Crystal record: Si6GeSn5 (P3m1)

The starting structure is that of Si (P6_3/mmc), with 1/12 of the Si replaced by Ge and 5/12 of the Si replaced by Sn in one ordered arrangement.

PBE: plane-wave DFT (VASP), gave the structure
PET-OMat-S+D3(BJ): machine-learned potential, relaxed for itself
MS2: meta-GGA DFT (GPAW), relaxed for itself

Computing times, on virtual CPUs of a shared server
Method | k-points | One run
PBE (VASP) | 7×7×1 | not given
MS2 (GPAW) | 7×7×1 | 2.9 min on 8 CPUs
HSE06 (VASP) | 4×4×1 | not given
PET-OMat-S+D3(BJ) | n/a | under 1 s on 1 CPU
One run is the wall time to compute the 12-atom cell from scratch, at fixed geometry with those k-points, plus any analysis of its bands, orbitals and charges, which differs between methods.

Property | PBE | PET-OMat-S+D3(BJ) | MS2
Formation energy (eV/atom) | 0.149 | 0.137 | 0.167
Volume per atom (Å³) | 26.83 | 26.22 | 25.97
Bulk modulus (GPa) | 57 | 47 | n/a
Highest TO phonon at Γ (cm⁻¹) | 443 | 432 | n/a

It has no band gap in PBE.

At 0 K, PBE finds no imaginary vibration at the zone centre. In PBE it is unstable against its elements.

The crystal is trigonal (P3m1). Its primitive cell in extended XYZ format, in Å:
12
Lattice="-2.1077 3.6507 0 -2.1077 -3.6507 0 0 0 20.9213" pbc="T T T"
Si -2.108 -1.217 0.45
Si 0 0 4.007
Si 0 0 11.213
Si 0 0 13.599
Si -2.108 -1.217 14.286
Si -2.108 -1.217 16.673
Ge 0 0 6.437
Sn -2.108 -1.217 3.082
Sn -2.108 -1.217 7.437
Sn -2.108 -1.217 10.297
Sn 0 0 17.59
Sn 0 0 20.457